Relaxed structures: Ba3SrO4

In Ba3SrO4, every Sr atom was replaced by Ca, Cd or Pb. Each began in the structure of Ba3SrO4, and the atoms and the lattice relaxed within its symmetry.

Ba3SrO4 (Cmmm), relaxed in LDA (our DFT code):
{"group": "Cmmm", "cell": {"a": 7.569, "b": 10.689, "c": 3.777}, "sites": [["Ba", "2a", 0, 0, 0], ["Ba", "4f", 0.25, 0.25, 0.5], ["O", "4h", 0.2404, 0.5, 0.5], ["O", "4i", 0, 0.256, 0], ["Sr", "2b", 0, 0.5, 0]]}

Ba3CaO4 (Cmmm), unstable to distortion according to a learned potential, relaxed in HSE06 (our DFT code):
{"group": "Cmmm", "cell": {"a": 7.602, "b": 10.707, "c": 3.8}, "sites": [["Ba", "2a", 0, 0, 0], ["Ba", "4f", 0.25, 0.25, 0.5], ["Ca", "2b", 0, 0.5, 0], ["O", "4h", 0.2362, 0.5, 0.5], ["O", "4i", 0, 0.2635, 0]]}

Ba3CaO4 (Cmmm), unstable to distortion according to a learned potential, relaxed in LDA (our DFT code):
{"group": "Cmmm", "cell": {"a": 7.463, "b": 10.52, "c": 3.731}, "sites": [["Ba", "2a", 0, 0, 0], ["Ba", "4f", 0.25, 0.25, 0.5], ["Ca", "2b", 0, 0.5, 0], ["O", "4h", 0.2351, 0.5, 0.5], ["O", "4i", 0, 0.2653, 0]]}

Ba3CdO4 (Cmmm), unstable to distortion according to a learned potential, relaxed in PBEsol (VASP) (doubtful: two programs disagree under PBEsol):
{"group": "Cmmm", "cell": {"a": 7.559, "b": 10.266, "c": 3.903}, "sites": [["Ba", "2a", 0, 0, 0], ["Ba", "4f", 0.25, 0.25, 0.5], ["Cd", "2b", 0, 0.5, 0], ["O", "4h", 0.2338, 0, 0.5], ["O", "4i", 0, 0.2792, 0]]}

Ba3CdO4 (Cmmm), unstable to distortion according to a learned potential, relaxed in LDA (our DFT code):
{"group": "Cmmm", "cell": {"a": 7.444, "b": 10.161, "c": 3.864}, "sites": [["Ba", "2a", 0, 0, 0], ["Ba", "4f", 0.25, 0.25, 0.5], ["Cd", "2b", 0, 0.5, 0], ["O", "4h", 0.2347, 0, 0.5], ["O", "4i", 0, 0.2814, 0]]}

Ba3PbO4 (Cmmm), unstable to distortion according to a learned potential, relaxed in PBEsol (VASP):
{"group": "Cmmm", "cell": {"a": 7.641, "b": 10.789, "c": 3.84}, "sites": [["Ba", "2a", 0, 0, 0], ["Ba", "4f", 0.25, 0.25, 0.5], ["O", "4h", 0.2491, 0, 0.5], ["O", "4i", 0, 0.2509, 0], ["Pb", "2b", 0, 0.5, 0]]}

Ba3PbO4 (Cmmm), unstable to distortion according to a learned potential, relaxed in r2SCAN (our DFT code):
{"group": "Cmmm", "cell": {"a": 7.712, "b": 10.892, "c": 3.875}, "sites": [["Ba", "2a", 0, 0, 0], ["Ba", "4f", 0.25, 0.25, 0.5], ["O", "4h", 0.2495, 0.5, 0.5], ["O", "4i", 0, 0.2516, 0], ["Pb", "2b", 0, 0.5, 0]]}

Ba3PbO4 (Cmmm), unstable to distortion according to a learned potential, relaxed in LDA (our DFT code):
{"group": "Cmmm", "cell": {"a": 7.561, "b": 10.681, "c": 3.801}, "sites": [["Ba", "2a", 0, 0, 0], ["Ba", "4f", 0.25, 0.25, 0.5], ["O", "4h", 0.2495, 0, 0.5], ["O", "4i", 0, 0.2511, 0], ["Pb", "2b", 0, 0.5, 0]]}

Ba3CdO4 (Cmmm), held on the lattice of Ba3SrO4, relaxed in HSE06 (our DFT code):
{"group": "Cmmm", "cell": {"a": 7.702, "b": 10.88, "c": 3.846}, "sites": [["Ba", "2a", 0, 0, 0], ["Ba", "4f", 0.25, 0.25, 0.5], ["Cd", "2b", 0, 0.5, 0], ["O", "4h", 0.2266, 0.5, 0.5], ["O", "4i", 0, 0.2462, 0]]}

Ba3CdO4 (Cmmm), held on the lattice of Ba3SrO4, relaxed in PBEsol (VASP):
{"group": "Cmmm", "cell": {"a": 7.65, "b": 10.806, "c": 3.819}, "sites": [["Ba", "2a", 0, 0, 0], ["Ba", "4f", 0.25, 0.25, 0.5], ["Cd", "2b", 0, 0.5, 0], ["O", "4h", 0.2289, 0.5, 0.5], ["O", "4i", 0, 0.2442, 0]]}

Ba3CdO4 (Cmmm), held on the lattice of Ba3SrO4, relaxed in LDA (our DFT code):
{"group": "Cmmm", "cell": {"a": 7.569, "b": 10.689, "c": 3.777}, "sites": [["Ba", "2a", 0, 0, 0], ["Ba", "4f", 0.25, 0.25, 0.5], ["Cd", "2b", 0, 0.5, 0], ["O", "4h", 0.2267, 0.5, 0.5], ["O", "4i", 0, 0.2449, 0]]}
